Relaxed structures: CaMgP2Te3Se3

In CaMgP2Te3Se3, every Mg atom was replaced by Be, Sr or Ba. Each began in the structure of CaMgP2Te3Se3, and the atoms and the lattice relaxed within its symmetry.

CaMgP2Te3Se3 (P1), relaxed in LDA (SIESTA):
10
Lattice="3.276 1.9711 6.6792 -3.3701 1.9455 6.7312 -0.0693 -3.9671 6.7197" pbc="T T T"
Ca 0.038 -0.017 0.293
P 0.02 -0.03 5.557
P -0.083 -0.075 7.79
Se 1.267 -1.767 8.388
Se -2.209 -0.376 8.403
Te 0.702 2.099 8.622
Te 2.204 -0.104 11.427
Te -1.306 -2.031 11.488
Se -1.197 2.041 11.723
Mg -0.141 0.042 13.183

CaBeP2Te3Se3 (P1), relaxed in rev-vdW-DF2 (VASP):
10
Lattice="2.4855 2.1307 6.448 -3.6669 2.0212 7.0657 -0.6831 -4.7122 6.9119" pbc="T T T"
P -0.645 -0.294 5.471
Ca -3.45 2.043 7.503
P -0.456 -0.214 7.696
Se -2.486 -0.599 8.578
Te 0.244 1.876 8.806
Te -2.283 -2.725 11.739
Te -0.09 -0.985 11.948
Se -2.133 2.047 12.016
Be -1.279 0.541 13.47
Se -2.802 -0.065 15.053

CaBeP2Te3Se3 (P1), relaxed in r2SCAN+D3(BJ) (VASP):
10
Lattice="2.4628 2.1509 6.5072 -3.6683 2.0261 7.1487 -0.7115 -4.7386 6.9827" pbc="T T T"
P -0.642 -0.251 5.553
Ca -3.443 2.061 7.601
P -0.473 -0.223 7.759
Se -2.472 -0.612 8.623
Te 0.229 1.815 8.867
Te -2.31 -2.748 11.898
Te -0.173 -1.006 12.106
Se -2.163 2.077 12.186
Be -1.314 0.553 13.605
Se -2.847 -0.038 15.167

CaSrP2Te3Se3 (P1), relaxed in rev-vdW-DF2 (VASP):
10
Lattice="3.447 2.2221 6.9195 -3.6087 2.2563 6.986 -0.051 -4.069 6.8265" pbc="T T T"
Ca 0.068 -0.025 0.577
P 0.007 0.14 5.711
P -0.097 0.046 7.971
Se 1.244 -1.637 8.603
Se -2.221 -0.251 8.595
Te 0.657 2.218 8.887
Te 2.804 0.108 11.825
Te -1.686 -2.194 11.85
Se -1.492 2.975 12.204
Sr -0.201 0.386 13.247

CaSrP2Te3Se3 (P1), relaxed in r2SCAN+D3(BJ) (VASP):
10
Lattice="3.4715 2.2349 6.9838 -3.5852 2.2761 7.0242 -0.0213 -4.0503 6.8614" pbc="T T T"
Ca 0.069 -0.025 0.555
P 0.037 0.164 5.783
P -0.079 0.06 8.023
Se 1.234 -1.601 8.64
Se -2.177 -0.228 8.614
Te 0.677 2.203 8.918
Te -1.587 -2.181 11.934
Te 2.868 0.187 11.948
Se -1.473 2.992 12.312
Sr -0.152 0.417 13.339

CaBaP2Te3Se3 (P1), relaxed in rev-vdW-DF2 (VASP):
10
Lattice="3.9585 2.7551 7.1752 -3.1039 2.8412 6.7208 0.5119 -3.6103 6.3549" pbc="T T T"
Ca 0.073 -0.268 1.047
Te 0.415 -1.213 4.347
Se 2.666 1.705 5.548
P 0.599 0.86 5.661
P 0.313 0.36 7.837
Se 1.78 -1.261 8.301
Te 0.816 2.581 8.883
Te -0.703 -1.2 11.422
Ba 0.924 1.609 12.36
Se 2.118 2.557 15.266

CaBaP2Te3Se3 (P1), relaxed in r2SCAN+D3(BJ) (VASP):
10
Lattice="3.9039 2.6824 7.1422 -3.1501 2.75 6.7453 0.4439 -3.7095 6.434" pbc="T T T"
Ca 0.079 -0.291 1.098
Te 0.381 -1.239 4.368
Se 2.56 1.64 5.574
P 0.539 0.789 5.692
P 0.258 0.264 7.85
Se 1.697 -1.329 8.305
Te 0.755 2.433 8.91
Te -0.819 -1.407 11.54
Ba 0.814 1.443 12.364
Se 2.055 2.384 15.253

CaBaP2Te3Se3 (P1), relaxed in LDA (SIESTA) (doubtful: it relaxed to a cell whose proportions differ from the given one's by over 8%):
10
Lattice="3.9897 2.7635 7.0421 -2.988 2.8818 6.5059 0.6142 -3.4334 6.1103" pbc="T T T"
Ca 0.052 -0.236 0.971
Te 0.487 -1.156 4.194
Se 2.75 1.747 5.378
P 0.688 0.912 5.488
P 0.398 0.448 7.636
Se 1.877 -1.167 8.096
Te 0.884 2.687 8.644
Te -0.491 -0.983 10.993
Ba 1.099 1.743 12.026
Se 2.218 2.668 14.907
